Relaxed structures: RuIr2NiAl4

One point defect at a time was put into RuIr2NiAl4: Ir vacancy (8-fold site); Ru-on-Ir antisite (14-fold site). The perfect cell has 32 atoms. Its lattice was held, and the atoms relaxed.

RuIr2NiAl4 (P4mm), relaxed in PBEsol:
{"group": "P4mm", "cell": {"a": 2.978, "c": 11.647}, "sites": [["Al", "1b", 0.5, 0.5, 0.0096], ["Al", "1b", 0.5, 0.5, 0.2524], ["Al", "1b", 0.5, 0.5, 0.4891], ["Al", "1b", 0.5, 0.5, 0.749], ["Ir", "1a", 0, 0, 0.6171], ["Ir", "1a", 0, 0, 0.8747], ["Ni", "1a", 0, 0, 0.3753], ["Ru", "1a", 0, 0, 0.1328]]}

A neutral Ir vacancy (8-fold site) in RuIr2NiAl4 (P4mm), 32-atom cell, relaxed in r2SCAN:
{"group": "I4mm", "cell": {"a": 5.964, "c": 23.321}, "sites": [["Al", "8c", 0.2444, 0.2444, 0.3746], ["Al", "8c", 0.2488, 0.2488, 0.2459], ["Al", "8c", 0.249, 0.249, 0.6242], ["Al", "8c", 0.2493, 0.2493, 0.0049], ["Ir", "2a", 0, 0, 0.4411], ["Ir", "2a", 0, 0, 0.813], ["Ir", "2a", 0, 0, 0.9406], ["Ir", "4b", 0, 0.5, 0.3127], ["Ir", "4b", 0, 0.5, 0.4408], ["Ni", "2a", 0, 0, 0.0623], ["Ni", "2a", 0, 0, 0.5631], ["Ni", "4b", 0, 0.5, 0.0622], ["Ru", "2a", 0, 0, 0.184], ["Ru", "2a", 0, 0, 0.6843], ["Ru", "4b", 0, 0.5, 0.1847]]}

A neutral Ir vacancy (8-fold site) in RuIr2NiAl4 (P4mm), 32-atom cell, relaxed in PBEsol:
{"group": "I4mm", "cell": {"a": 5.955, "c": 23.293}, "sites": [["Al", "8c", 0.2437, 0.2437, 0.3744], ["Al", "8c", 0.2475, 0.2475, 0.2462], ["Al", "8c", 0.2484, 0.2484, 0.624], ["Al", "8c", 0.249, 0.249, 0.005], ["Ir", "2a", 0, 0, 0.4414], ["Ir", "2a", 0, 0, 0.813], ["Ir", "2a", 0, 0, 0.9404], ["Ir", "4b", 0, 0.5, 0.3126], ["Ir", "4b", 0, 0.5, 0.4406], ["Ni", "2a", 0, 0, 0.0622], ["Ni", "2a", 0, 0, 0.5631], ["Ni", "4b", 0, 0.5, 0.0622], ["Ru", "2a", 0, 0, 0.1834], ["Ru", "2a", 0, 0, 0.6847], ["Ru", "4b", 0, 0.5, 0.1849]]}

A neutral Ru-on-Ir antisite (14-fold site) in RuIr2NiAl4 (P4mm), 32-atom cell, relaxed in r2SCAN:
{"group": "I4mm", "cell": {"a": 5.964, "c": 23.321}, "sites": [["Al", "8c", 0.2471, 0.2471, 0.5038], ["Al", "8c", 0.2475, 0.2475, 0.3764], ["Al", "8c", 0.2498, 0.2498, 0.124], ["Al", "8c", 0.2498, 0.2498, 0.7457], ["Ir", "2a", 0, 0, 0.3121], ["Ir", "2a", 0, 0, 0.8134], ["Ir", "2a", 0, 0, 0.9416], ["Ir", "4b", 0, 0.5, 0.3126], ["Ir", "4b", 0, 0.5, 0.4415], ["Ni", "2a", 0, 0, 0.0616], ["Ni", "2a", 0, 0, 0.5633], ["Ni", "4b", 0, 0.5, 0.0624], ["Ru", "2a", 0, 0, 0.1833], ["Ru", "2a", 0, 0, 0.4415], ["Ru", "2a", 0, 0, 0.6837], ["Ru", "4b", 0, 0.5, 0.1835]]}

A neutral Ru-on-Ir antisite (14-fold site) in RuIr2NiAl4 (P4mm), 32-atom cell, relaxed in PBEsol:
{"group": "I4mm", "cell": {"a": 5.955, "c": 23.293}, "sites": [["Al", "8c", 0.2471, 0.2471, 0.5039], ["Al", "8c", 0.2475, 0.2475, 0.3764], ["Al", "8c", 0.2497, 0.2497, 0.1238], ["Al", "8c", 0.2497, 0.2497, 0.7457], ["Ir", "2a", 0, 0, 0.312], ["Ir", "2a", 0, 0, 0.8134], ["Ir", "2a", 0, 0, 0.9416], ["Ir", "4b", 0, 0.5, 0.3125], ["Ir", "4b", 0, 0.5, 0.4414], ["Ni", "2a", 0, 0, 0.0616], ["Ni", "2a", 0, 0, 0.5633], ["Ni", "4b", 0, 0.5, 0.0624], ["Ru", "2a", 0, 0, 0.1834], ["Ru", "2a", 0, 0, 0.4415], ["Ru", "2a", 0, 0, 0.6837], ["Ru", "4b", 0, 0.5, 0.1836]]}
